Computed properties of Y4PdAuPb2 (Pm)

Y4PdAuPb2 was modelled from Y2PdGe (P21/m) by replacing Ge by Pb, then making a 1 + 1 superlattice of Pd and Au (010) planes (on the ordered crystal's own axes).

We optimised the atoms and lattice with plane-wave r2SCAN in VASP, keeping the symmetry. We then ran OFR2 (VASP) on the result. For comparison we relaxed it with PBEsol (VASP) and the machine-learned potential PET-OMAD-S.

Computing times, on virtual CPUs of a shared Intel Xeon server
Method | k-points | One run
r2SCAN (VASP) | 8×7×5 | not given
r2SCAN (GPAW) | 8×7×5 | 8.5 min on 8 CPUs
PBEsol (VASP) | 8×7×5 | not given
SCAN (VASP) | 8×7×5 | not given
OFR2 (VASP) | 8×7×5 | not given
PET-OMAD-S | n/a | under 1 s on 1 CPU
One run is the wall time to compute the 8-atom cell from scratch, at fixed geometry with those k-points, plus any analysis of its bands, orbitals and charges, which differs between methods.

OFR2 is an orbital-free form of r2SCAN, made for metals, which takes the density's Laplacian in place of the kinetic energy density. The density of states is a broadened average over interpolated bands, and can be 20% or more from the value at the Fermi level itself.

The crystal is monoclinic (Pm). Its primitive cell in JSON:
{"lattice_angstrom": [[0.0, 0.0, -4.487], [2.2051, -5.7201, 0.0], [-8.1438, -0.0677, 0.0]], "species": ["Pb", "Pb", "Y", "Y", "Y", "Y", "Au", "Pd"], "fractional": [[0.25, 0.3229, 0.2077], [0.75, 0.6819, 0.7919], [0.25, 0.7907, 0.5503], [0.75, 0.2042, 0.4373], [0.25, 0.7732, 0.0934], [0.75, 0.2318, 0.9187], [0.25, 0.32, 0.7038], [0.75, 0.6752, 0.2969]]}

Method | Formation energy (eV/atom) | Volume per atom (Å³) | Bulk modulus (GPa) | Density of states within 0.4 eV of E_F (states/eV per atom)
r2SCAN | −0.845 | 26.21 | n/a | 0.57
PBEsol | −0.734 | 25.31 | n/a | 0.66
PET-OMAD-S | −0.744 | 25.25 | 69 | n/a
OFR2 | n/a | n/a | n/a | 0.62

It has no band gap in r2SCAN.

At 0 K, PET-OMAD-S finds no imaginary vibration in a supercell of 32 atoms.